Crystal record: Ge3SSe2 (C2/m)

Ge3SSe2 was derived from Pb3SSe2 (C2/m; itself made from PbSe by substitution) by replacing Pb by Ge.

We optimised the atoms and lattice with plane-wave r2SCAN in our DFT code, keeping the symmetry. We then ran the hybrid HISS+SOC (our DFT code) on the result. For comparison we relaxed it with PBEsol (our DFT code) and the machine-learned potential PET-OMat-S.

Computing times, on virtual CPUs of a shared AMD EPYC server
Method | k-points | One run
r2SCAN (our DFT code) | 8×5×8 | 2.3 min on 2 CPUs
r2SCAN (VASP) | 8×5×8 | not given
PBEsol (our DFT code) | 8×5×8 | 2.5 min on 1 CPU
HISS+SOC (our DFT code) | 5×3×5 | 5.7 min on 16 CPUs
PET-OMat-S | n/a | under 1 s on 1 CPU
One run is the wall time to compute the 12-atom cell from scratch, at fixed geometry with those k-points, plus any analysis of its bands, orbitals and charges, which differs between methods.

A machine-learned potential finds that this structure, once disturbed, distorts and gains at least 29 meV per atom. The formation energy's elemental references include the S8 molecule. HISS is a doubly range-separated hybrid on PBE, with exact exchange only at middle range.

Property | r2SCAN | HISS+SOC | PBEsol | PET-OMat-S
Band gap (eV) | 0.00 | 0.31 | 0.00 | n/a
Formation energy (eV/atom) | −0.135 | n/a | −0.248 | −0.195
Volume per atom (Å³) | 21.34 | n/a | 20.67 | 21.92

It has no band gap in r2SCAN.

At 0 K, PET-OMat-S finds it unstable, with imaginary vibration at the zone centre (down to 122i cm⁻¹).

The crystal is monoclinic (C2/m). Its primitive cell in fractional coordinates:
a, b, c = 3.923, 6.8, 10.369 Å; α, β, γ = 70.87°, 100.91°, 90°
S 0.5817 0.7535 0.1635
S 0.4183 0.2465 0.8365
Se 0.083 0.2491 0.166
Se 0.7484 0.2538 0.4968
Se 0.917 0.7509 0.834
Se 0.2516 0.7462 0.5032
Ge 0 0 0
Ge 0.5 0.5 0
Ge 0.6653 0.991 0.3305
Ge 0.8364 0.4878 0.6729
Ge 0.1636 0.5122 0.3271
Ge 0.3347 0.009 0.6695